Relaxed structures: TaS2

In TaS2, one Ta atom in 8 (site 2 of 2) was replaced by Ca, Sn or Pb. All runs used one cell of 24 atoms, in which the atoms and the lattice relaxed.

Ca substituting for Ta (site 2 of 2) in TaS2 (R3m), 1 in 8, relaxed in r2SCAN+rVV10:
{"group": "R3m", "cell": {"a": 6.834, "c": 35.672}, "sites": [["Ca", "3a", 0, 0, 0.8335], ["S", "3a", 0, 0, 0.2915], ["S", "3a", 0, 0, 0.4596], ["S", "3a", 0, 0, 0.5419], ["S", "3a", 0, 0, 0.7087], ["S", "9b", 0.0003, 0.5001, 0.7086], ["S", "9b", 0.0005, 0.5002, 0.2913], ["S", "9b", 0.1779, 0.3558, 0.8788], ["S", "9b", 0.1794, 0.3588, 0.7891], ["Ta", "3a", 0, 0, 0.9998], ["Ta", "9b", 0.0008, 0.5004, 0], ["Ta", "9b", 0.0226, 0.5113, 0.8342]]}

Ca substituting for Ta (site 2 of 2) in TaS2 (R3m), 1 in 8, relaxed in rVV10:
{"group": "R3m", "cell": {"a": 6.914, "c": 35.715}, "sites": [["Ca", "3a", 0, 0, 0.1667], ["S", "3a", 0, 0, 0.2908], ["S", "3a", 0, 0, 0.4575], ["S", "3a", 0, 0, 0.5409], ["S", "3a", 0, 0, 0.7091], ["S", "9b", 0.0214, 0.5107, 0.4541], ["S", "9b", 0.025, 0.5125, 0.5447], ["S", "9b", 0.1668, 0.3337, 0.6242], ["S", "9b", 0.167, 0.3339, 0.0426], ["Ta", "3a", 0, 0, 0.0002], ["Ta", "9b", 0.1671, 0.3342, 0.3333], ["Ta", "9b", 0.1777, 0.3555, 0.499]]}

Sn substituting for Ta (site 2 of 2) in TaS2 (R3m), 1 in 8, relaxed in r2SCAN+rVV10:
{"group": "R3m", "cell": {"a": 6.768, "c": 36.191}, "sites": [["S", "3a", 0, 0, 0.2916], ["S", "3a", 0, 0, 0.4599], ["S", "3a", 0, 0, 0.5425], ["S", "3a", 0, 0, 0.7085], ["S", "9b", 0.0001, 0.5001, 0.2917], ["S", "9b", 0.1668, 0.3336, 0.0418], ["S", "9b", 0.1718, 0.3436, 0.8779], ["S", "9b", 0.1755, 0.3509, 0.7896], ["Sn", "3a", 0, 0, 0.8319], ["Ta", "3a", 0, 0, 0.0001], ["Ta", "9b", 0.0002, 0.5001, 0], ["Ta", "9b", 0.0158, 0.5079, 0.8346]]}

Sn substituting for Ta (site 2 of 2) in TaS2 (R3m), 1 in 8, relaxed in rVV10:
{"group": "R3m", "cell": {"a": 6.878, "c": 36.059}, "sites": [["S", "3a", 0, 0, 0.2908], ["S", "3a", 0, 0, 0.4607], ["S", "3a", 0, 0, 0.5445], ["S", "3a", 0, 0, 0.709], ["S", "9b", 0, 0.5, 0.291], ["S", "9b", 0.1669, 0.3338, 0.0422], ["S", "9b", 0.171, 0.342, 0.8786], ["S", "9b", 0.1821, 0.3642, 0.7886], ["Sn", "3a", 0, 0, 0.8269], ["Ta", "3a", 0, 0, 0], ["Ta", "9b", 0.0005, 0.5002, 0.9999], ["Ta", "9b", 0.0165, 0.5082, 0.8361]]}

Pb substituting for Ta (site 2 of 2) in TaS2 (R3m), 1 in 8, relaxed in r2SCAN+rVV10 (doubtful):
{"group": "R3m", "cell": {"a": 6.844, "c": 36.019}, "sites": [["Pb", "3a", 0, 0, 0.8221], ["S", "3a", 0, 0, 0.2915], ["S", "3a", 0, 0, 0.4628], ["S", "3a", 0, 0, 0.5449], ["S", "3a", 0, 0, 0.7082], ["S", "9b", 0.0001, 0.5001, 0.2917], ["S", "9b", 0.167, 0.334, 0.0413], ["S", "9b", 0.1713, 0.3426, 0.8785], ["S", "9b", 0.1921, 0.3843, 0.7885], ["Ta", "3a", 0, 0, 0], ["Ta", "9b", 0.0006, 0.5003, 0.9998], ["Ta", "9b", 0.0224, 0.5112, 0.8374]]}

Pb substituting for Ta (site 2 of 2) in TaS2 (R3m), 1 in 8, relaxed in rVV10:
{"group": "R3m", "cell": {"a": 6.949, "c": 35.902}, "sites": [["Pb", "3a", 0, 0, 0.8235], ["S", "3a", 0, 0, 0.2909], ["S", "3a", 0, 0, 0.4618], ["S", "3a", 0, 0, 0.545], ["S", "3a", 0, 0, 0.7087], ["S", "9b", 0.0003, 0.5001, 0.2911], ["S", "9b", 0.1669, 0.3338, 0.0419], ["S", "9b", 0.1742, 0.3484, 0.8793], ["S", "9b", 0.1918, 0.3837, 0.7879], ["Ta", "3a", 0, 0, 0.9998], ["Ta", "9b", 0.001, 0.5005, 0.9999], ["Ta", "9b", 0.0204, 0.5102, 0.8371]]}
